CsMo2O6 (Fd-3m)

The starting structure is that of CsW2O6 (Fd-3m), with W replaced by Mo.

PBE: plane-wave DFT (GPAW), gave the structure
PET-OMat-S: machine-learned potential, relaxed for itself

Computing times, on virtual CPUs of a shared server
Method | k-points | One run
PBE (GPAW) | 5×5×5 | 4.3 min on 8 CPUs
PET-OMat-S | n/a | under 1 s on 1 CPU
One run is the wall time to compute the 18-atom cell from scratch, at fixed geometry with those k-points, plus any analysis of its bands, orbitals and charges, which differs between methods.

A machine-learned potential finds that this structure, once disturbed, distorts and gains at least 22 meV per atom. The density of states is a broadened average over interpolated bands, and can be 20% or more from the value at the Fermi level itself. The orbitals' densities at the program's own Fermi level add up to more than the PBE density of states. Two such values in three are over 10% too low, and some by half. PBE often misses the gap of magnetic compounds like this one. Bulk CsMo2O6 was computed with parallel spins. At its relaxed geometry under PBE, one antiparallel start ends about 20 meV per magnetic atom higher, and no other order was tried. A review of the runs doubts the density of states, as the average over energy may be centred away from the program's own Fermi level.

Method | Formation energy (eV/atom) | Spin moment per atom (μB) | Volume per atom (Å³) | Density of states within 0.4 eV of E_F (states/eV per atom)
PBE | −1.995 | 0.11 | 15.58 | 0.45
PET-OMat-S | n/a | n/a | 15.68 | n/a

It has no band gap in PBE, and the states at the Fermi level are mainly Mo d and O p.

At 0 K, PET-OMat-S finds it unstable, with imaginary vibration at the zone centre (down to 962i cm⁻¹).

The crystal is cubic (Fd-3m). Its primitive cell in fractional coordinates:
a, b, c = 7.347, 7.347, 7.347 Å; α, β, γ = 60°, 60°, 60°
O 0.0663 0.4337 0.0663
O 0.8163 0.1837 0.8163
O 0.0663 0.0663 0.4337
O 0.4337 0.0663 0.0663
O 0.0663 0.4337 0.4337
O 0.4337 0.4337 0.0663
O 0.4337 0.0663 0.4337
O 0.1837 0.8163 0.8163
O 0.8163 0.1837 0.1837
O 0.1837 0.8163 0.1837
O 0.8163 0.8163 0.1837
O 0.1837 0.1837 0.8163
Mo 0.625 0.125 0.125
Mo 0.125 0.125 0.125
Mo 0.125 0.625 0.125
Mo 0.125 0.125 0.625
Cs 0.5 0.5 0.5
Cs 0.75 0.75 0.75